Relaxed structures: InGa3AsPSb2

In InGa3AsPSb2, every Ga atom was replaced by B or Al. Each began in the structure of InGa3AsPSb2, and the atoms and the lattice relaxed within its symmetry.

InGa3AsPSb2 (I212121), relaxed in r2SCAN (VASP):
{"group": "I2_12_12_1", "cell": {"a": 5.959, "b": 5.963, "c": 23.842}, "sites": [["As", "4c", 0, 0.25, 0.5643], ["Ga", "4a", 0.2447, 0, 0.75], ["Ga", "8d", 0.2409, 0.4952, 0.1186], ["In", "4b", 0.25, 0.0084, 0], ["P", "4c", 0, 0.25, 0.0638], ["Sb", "4c", 0, 0.25, 0.3146], ["Sb", "4c", 0, 0.25, 0.8166]]}

InB3AsPSb2 (I212121), relaxed in PBEsol (VASP):
{"group": "I2_12_12_1", "cell": {"a": 5.205, "b": 5.205, "c": 21.723}, "sites": [["As", "4c", 0, 0.25, 0.6707], ["B", "4b", 0.25, 0.0047, 0.5], ["B", "8d", 0.2413, 0.4878, 0.1216], ["In", "4a", 0.236, 0, 0.25], ["P", "4c", 0, 0.25, 0.1693], ["Sb", "4c", 0, 0.25, 0.4388], ["Sb", "4c", 0, 0.25, 0.9403]]}

InAl3AsPSb2 (I212121), relaxed in PBEsol (VASP):
{"group": "I2_12_12_1", "cell": {"a": 5.97, "b": 5.971, "c": 23.866}, "sites": [["Al", "4b", 0.25, 0.0055, 0.5], ["Al", "8d", 0.245, 0.4905, 0.1329], ["As", "4c", 0, 0.25, 0.6858], ["In", "4a", 0.2423, 0, 0.25], ["P", "4c", 0, 0.25, 0.1868], ["Sb", "4c", 0, 0.25, 0.4324], ["Sb", "4c", 0, 0.25, 0.9347]]}

InAl3AsPSb2 (I212121), held on the lattice of InGa3AsPSb2, relaxed in r2SCAN (VASP):
{"group": "I2_12_12_1", "cell": {"a": 5.959, "b": 5.962, "c": 23.841}, "sites": [["Al", "4a", 0.2453, 0, 0.75], ["Al", "8d", 0.2413, 0.4951, 0.1173], ["As", "4c", 0, 0.25, 0.5643], ["In", "4b", 0.25, 0.0075, 0], ["P", "4c", 0, 0.25, 0.0636], ["Sb", "4c", 0, 0.25, 0.3154], ["Sb", "4c", 0, 0.25, 0.8173]]}

InAl3AsPSb2 (I212121), held on the lattice of InGa3AsPSb2, relaxed in PBEsol (VASP):
{"group": "I2_12_12_1", "cell": {"a": 5.942, "b": 5.943, "c": 23.771}, "sites": [["Al", "4b", 0.25, 0.0058, 0], ["Al", "8d", 0.2451, 0.4903, 0.6329], ["As", "4c", 0, 0.25, 0.1858], ["In", "4a", 0.2423, 0, 0.75], ["P", "4c", 0, 0.25, 0.6868], ["Sb", "4c", 0, 0.25, 0.4347], ["Sb", "4c", 0, 0.25, 0.9324]]}
